Crystal record: Cu3Cr2MnO6 (C2/m)

The starting structure is that of Li3V2FeO6 (C2/m), with Fe replaced by Mn, V replaced by Cr, and Li replaced by Cu.

Method
VASP relaxed the atoms and the lattice in PBE+U, with PBE PAW potentials (O, Cr_pv, Mn_pv, Cu), a 520 eV cutoff, Gaussian smearing of 0.05 eV, U = 3.7 eV on Cr d, U = 3.9 eV on Mn d and 8×3×8 k-points along the computed cell's own vectors. r2SCAN was run once at that geometry, with no U, from the same starting spins. Its potential for Cr has the 3p shell in the core. The spins are collinear and spin–orbit coupling is left out, so no moment has an orbital part. An atom's moment is the part within a sphere round it, so the atoms' moments needn't add up to the cell's. In a test, such moments on V to Ni lay typically 0.2 to 0.4 μB from measured ordered moments. In a test, a search of spin orders like the one below ended with antiparallel spins for three in four known antiferromagnets, and with parallel ones for seven in eight ferromagnets.

Computing times, on virtual CPUs of a shared server
Method | k-points | Work | Runs | Total CPU time
PBE+U (VASP) | 8×3×8 | 1 cell of 12 atoms, relaxed | 9 | 6.4 h
r2SCAN (VASP) | 8×3×8 | 1 cell of 12 atoms, fixed geometry | 1 | 41 min
A total includes any relaxation, mostly from another method's geometry, and further runs for band edges, spin states, other properties or references, whose cells and meshes can differ.

A machine-learned potential finds that the relaxed structure, once disturbed, distorts and gains about 8 meV per atom or more. The atoms moved far, or the cell changed much in shape, as it relaxed. So its bonds may not be those of the starting structure. In a metal, r2SCAN tends to overstate moments. The PBE+U formation energy is against the pure elements, each relaxed by the same method but with no U on Cr or Mn. It includes the fitted corrections of Wang et al. (2021) that the Materials Project uses: −0.687 eV for each O, −1.999 eV for each Cr and −1.668 eV for each Mn. In a test on known compounds, such values lay typically 0.05 eV per atom from measured enthalpies, and over 0.18 in one case of ten. It doesn't show whether the crystal is stable against other compounds.

Structure
The crystal is monoclinic, C2/m (No. 12), with a = 11.579 Å, b = 3.094 Å, c = 9.137 Å, β = 120.9°. These and the sites are of the conventional cell, and the computed one has 12 atoms.

Element | Site | Position | Spin moment in PBE+U (μB) | Spin moment in r2SCAN (μB)
O | 4i | 0.6863, 0, 0.2041 | −0.08 | −0.04
O | 4i | 0.3556, 0, 0.5350 | −0.05 | −0.02
O | 4i | 0.0263, 0, 0.8647 | −0.02 | 0.02
Cr | 4i | 0.1634, 0, 0.3341 | 3.00 | 2.93
Mn | 2b | 0, 1/2, 0 | 4.07 | 3.89
Cu | 2d | 0, 1/2, 1/2 | −0.01 | 0.01
Cu | 4i | 0.1676, 0, 0.8273 | −0.04 | −0.01

Results
Property | Method and value
Net spin moment of the 12-atom cell | PBE+U gives 10.00 μB, r2SCAN gives 10.01 μB
Formation energy | PBE+U gives −1.683 eV/atom
Volume | PBE+U gives 11.71 Å³ per atom

In PBE+U the state given has parallel spins, and no gap or one of under 0.1 eV. Its spins started with sizes of 4 μB on Cr, 5 μB on Mn and 1 μB on Cu. The crystal was first relaxed from a start with parallel spins, and two other patterns of signs were then tried at that geometry. The first state is the one given. The nearest other had antiparallel spins that cancel, and lay 4 meV per atom of Cr or Mn above it. So small a difference leaves the true order open. The relaxation kept the symmetry of the atoms and their starting spins. Any distortions of under 0.02 Å were then averaged out.